Cs2Ni3ZrF12 (R-3m)

The starting structure is that of Cs2Cu3ZrF12 (R-3m), with Cu replaced by Ni.

VASP relaxed the atoms and the lattice in PBE+U, with PBE PAW potentials (F, Ni_pv, Zr_sv, Cs_sv), a 520 eV cutoff, Gaussian smearing of 0.05 eV, U = 6.2 eV on Ni d and 4×4×4 k-points along the computed cell's own vectors. r2SCAN was run once at that geometry, with no U, from the same starting spins. The spins are collinear and spin–orbit coupling is left out, so no moment has an orbital part. An atom's moment is the part within a sphere round it, so the atoms' moments needn't add up to the cell's. In a test, such moments on V to Ni lay typically 0.2 to 0.4 μB from measured ordered moments. In a test, a search of spin orders like the one below ended with antiparallel spins for three in four known antiferromagnets, and with parallel ones for seven in eight ferromagnets.

Computing times, on virtual CPUs of a shared server
Method | k-points | Work | Runs | Total CPU time
PBE+U (VASP) | 4×4×4 | 1 cell of 18 atoms, relaxed | 5 | 4.7 h
r2SCAN (VASP) | 4×4×4 | 1 cell of 18 atoms, fixed geometry | 1 | 2.4 h
A total includes any relaxation, mostly from another method's geometry, and further runs for band edges, spin states, other properties or references, whose cells and meshes can differ.

The PBE+U formation energy is against the pure elements, each relaxed by the same method but with no U on Ni. It includes the fitted corrections of Wang et al. (2021) that the Materials Project uses: −0.462 eV for each F and −2.541 eV for each Ni. In a test on known compounds, such values lay typically 0.05 eV per atom from measured enthalpies, and over 0.18 in one case of ten. It doesn't show whether the crystal is stable against other compounds.

Net spin moment of the 18-atom cell: PBE+U gives 2.00 μB, r2SCAN gives 2.00 μB
Formation energy: PBE+U gives −3.017 eV/atom
Volume: PBE+U gives 17.07 Å³ per atom

In PBE+U the state given has antiparallel spins that don't cancel, and a gap at the computed k-points. Its spins started with sizes of 3 μB on Ni. The crystal was first relaxed from a start with parallel spins, and one other pattern of signs was then tried at that geometry. That lay 9 meV per atom of Ni below the first state, so it was relaxed in its turn and is the one given. The first had parallel spins, with a net moment of 6.00 μB for this cell. So small a difference leaves the true order open. The relaxation kept the symmetry of the atoms and their starting spins. Any distortions of under 0.02 Å were then averaged out.

The crystal is trigonal (R-3m). Its 18-atom cell in extended XYZ format, in Å:
18
Lattice="3.7236 2.1498 6.3981 -3.7236 2.1498 6.3981 0 -4.2996 6.3981" pbc="T T T"
F 0 -1.684 10.722
F 1.459 0.842 10.722
F -1.459 0.842 10.722
F 1.459 -0.842 8.472
F 0 1.684 8.472
F -1.459 -0.842 8.472
F 1.458 0.842 6.057
F 0 -1.684 6.057
F -1.458 0.842 6.057
F 1.458 -0.842 13.137
F -1.458 -0.842 13.137
F 0 1.684 13.137
Ni -1.862 -1.075 6.398
Ni 1.862 -1.075 6.398
Ni 0 2.15 6.398
Zr 0 0 9.597
Cs 0 0 17.213
Cs 0 0 1.981

Spin moments in μB, in the same order of atoms:
PBE+U: −0.02 0.02 0.02 0.02 −0.02 0.02 0.00 0.04 0.00 0.00 0.00 0.04 1.84 1.84 −1.84 0.00 0.00 0.00
r2SCAN: −0.02 0.02 0.02 0.02 −0.02 0.02 0.00 0.07 0.00 0.00 0.00 0.07 1.77 1.77 −1.75 0.00 0.00 0.00